Relaxed structures: ZnS

Shear strain was applied to ZnS between [0001] and [11-20]. The strain is the decrease of the right angle between them, in hundredths of a radian. Only the atoms relaxed in the strained cells.

ZnS (P63mc), +2.25% shear strain between [0001] and [11-20], relaxed in r2SCAN (VASP):
{"group": "Cc", "cell": {"a": 3.805, "b": 6.59, "c": 6.245, "beta": 91.29}, "sites": [["S", "4a", 0.0018, 0.3333, 0.6257], ["Zn", "4a", 0.4982, 0.1666, 0.4995]]}

ZnS (P63mc), +2.25% shear strain between [0001] and [11-20], relaxed in PBEsol (VASP):
{"group": "Cc", "cell": {"a": 3.784, "b": 6.553, "c": 6.211, "beta": 91.29}, "sites": [["S", "4a", 0.0018, 0.3334, 0.6255], ["Zn", "4a", 0.4982, 0.1668, 0.4997]]}

ZnS (P63mc), +4.5% shear strain between [0001] and [11-20], relaxed in r2SCAN (VASP):
{"group": "Cc", "cell": {"a": 3.806, "b": 6.59, "c": 6.246, "beta": 92.58}, "sites": [["S", "4a", 0.0035, 0.3332, 0.6257], ["Zn", "4a", 0.4965, 0.1662, 0.4995]]}

ZnS (P63mc), +4.5% shear strain between [0001] and [11-20], relaxed in PBEsol (VASP):
{"group": "Cc", "cell": {"a": 3.784, "b": 6.553, "c": 6.213, "beta": 92.58}, "sites": [["S", "4a", 0.0036, 0.3338, 0.6256], ["Zn", "4a", 0.4964, 0.167, 0.4996]]}

ZnS (P63mc), +6.75% shear strain between [0001] and [11-20], relaxed in r2SCAN (VASP):
{"group": "Cc", "cell": {"a": 3.807, "b": 6.59, "c": 6.248, "beta": 93.87}, "sites": [["S", "4a", 0.0053, 0.3331, 0.6258], ["Zn", "4a", 0.4947, 0.1657, 0.4994]]}

ZnS (P63mc), +6.75% shear strain between [0001] and [11-20], relaxed in PBEsol (VASP):
{"group": "Cc", "cell": {"a": 3.786, "b": 6.553, "c": 6.215, "beta": 93.87}, "sites": [["S", "4a", 0.0054, 0.3344, 0.6256], ["Zn", "4a", 0.4946, 0.1675, 0.4996]]}
